Computed properties of Nb2V2WMo (C2/m)

This crystal was modelled from Zr2V2WMo (C2/m; itself made from ZrVW by substitution) by replacing Zr by Nb.

Method
We optimised the atoms and lattice with plane-wave PBE, keeping the symmetry. For comparison we relaxed it with the machine-learned potential SevenNet-0.

Computing times, on virtual CPUs of a shared Intel Xeon (Granite Rapids) server
Method | k-points | One run
PBE | 9×9×9 | 2.7 min on 1 CPU
r2SCAN | 9×9×9 | 2.1 min on 1 CPU
SevenNet-0 | n/a | under 1 s on 1 CPU
One run is the wall time to compute the 6-atom cell from scratch, at fixed geometry with those k-points, plus any analysis of its bands, orbitals and charges, which differs between methods.

The density of states is a broadened average over interpolated bands, and can be 20% or more from the value at the Fermi level itself.

Structure
Monoclinic, C2/m (No. 12), with a = 8.906 Å, b = 5.153 Å, c = 5.208 Å, β = 124.9°
V 4f (1/4, 1/4, 1/2)
Nb 4i (0.875, 0, 0.125)
Mo 2d (0, 1/2, 1/2)
W 2b (0, 1/2, 0)

Properties
Formation energy (eV/atom): PBE gives −0.062, SevenNet-0 gives −0.107
Volume per atom (Å³): PBE gives 16.34, SevenNet-0 gives 16.28
Bulk modulus (GPa): PBE gives 211, SevenNet-0 gives 195
Density of states at E_F (states/eV per atom): PBE gives 0.50
Shear modulus (GPa): PBE gives 77, SevenNet-0 gives 32
Highest phonon at Γ (cm⁻¹): PBE gives 387, SevenNet-0 gives 221

It has no band gap in PBE, and the states at the Fermi level are mainly V d and Nb d.

Stability
At 0 K, PBE finds no imaginary vibration at the zone centre.